Co3Cu3Cd2N2 (P-4m2)

The starting structure is that of Ni3ZnN (Pm-3m), with Zn replaced by Cd and Ni replaced by equal parts of Co and Cu in one ordered arrangement.

How was it computed?
Structure relaxed by PBE in our DFT code. Also run on that structure: r2SCAN (our DFT code) and LDA (VASP). Relaxed separately: the machine-learned potential MACE-MPA-0.

Computing times, on virtual CPUs of a shared Intel Xeon (Granite Rapids) server
Method | k-points | One run
PBE (our DFT code) | 9×9×4 | 39 s on 16 CPUs
LDA (VASP) | 9×9×4 | not given
r2SCAN (our DFT code) | 9×9×4 | 4.1 min on 2 CPUs
MACE-MPA-0 | n/a | under 1 s on 1 CPU
One run is the wall time to compute the 10-atom cell from scratch, at fixed geometry with those k-points, plus any analysis of its bands, orbitals and charges, which differs between methods.

The density of states is a broadened average over interpolated bands, and can be 20% or more from the value at the Fermi level itself. The spins were started parallel, and another order may lie lower.

What does the calculation predict?
Property | Method and value
Formation energy (eV/atom) | PBE gives 0.182, MACE-MPA-0 gives 0.191
Bulk modulus (GPa) | MACE-MPA-0 gives 139
Density of states within 0.4 eV of E_F (states/eV per atom) | PBE gives 0.60, r2SCAN gives 0.44, LDA gives 0.67

What is known of its stability?
At 0 K, MACE-MPA-0 finds no imaginary vibration in a supercell of 40 atoms. In PBE it is unstable against its elements.

Where are the atoms?
The crystal is tetragonal (P-4m2). Its primitive cell in POSCAR format:
Co3Cu3Cd2N2
1.0
3.8934 0 0
0 3.8934 0
0 0 7.8479
N Co Cu Cd
2 3 3 2
Direct
0.5 0.5 0.2584
0.5 0.5 0.7416
0.5 0 0.2546
0.5 0.5 0.5
0 0.5 0.7454
0.5 0.5 0
0 0.5 0.2534
0.5 0 0.7466
0 0 0
0 0 0.5